Trigonal GaB3N2Sb2 from first principles

This crystal was modelled from AlB3N2P2 (P3m1; itself made from BN by substitution) by replacing Al by Ga, then replacing P by Sb.

How was it computed?
We optimised the atoms and lattice with plane-wave PBEsol in VASP, keeping the symmetry. For comparison we relaxed it with the machine-learned potential PET-OMAD-S.

Computing times, on virtual CPUs of a shared server
Method | k-points | One run
PBEsol (VASP) | 13×13×4 | 2.6 min on 1 CPU
r2SCAN+rVV10 (VASP) | 13×13×4 | 4.4 min on 2 CPUs
PET-OMAD-S | n/a | under 1 s on 1 CPU
One run is the wall time to compute the 8-atom cell from scratch, at fixed geometry with those k-points, plus any analysis of its bands, orbitals and charges, which differs between methods.

A machine-learned potential finds that this structure, once disturbed, distorts and gains at least 332 meV per atom. The density of states is a broadened average over interpolated bands, and can be 20% or more from the value at the Fermi level itself.

What does the calculation predict?
Property | Method and value
Formation energy (eV/atom) | PBEsol gives 0.425, PET-OMAD-S gives 0.378
Volume per atom (Å³) | PBEsol gives 13.38, PET-OMAD-S gives 13.24
Density of states at E_F (states/eV per atom) | PBEsol gives 0.17

It has no band gap in PBEsol.

What is known of its stability?
At 0 K, PET-OMAD-S finds it unstable against strain. In PBEsol it is unstable against its elements.

Where are the atoms?
The crystal is trigonal (P3m1). Its primitive cell in POSCAR format:
GaB3N2Sb2
1.0
3.3472 0 0
-1.6736 2.8988 0
0 0 11.0338
B N Ga Sb
3 2 1 2
Direct
0 0 0.4969
0.6667 0.3333 0.2007
0.6667 0.3333 0.7874
0.6667 0.3333 0.0618
0 0 0.8253
0 0 0.0006
0 0 0.2967
0.6667 0.3333 0.5808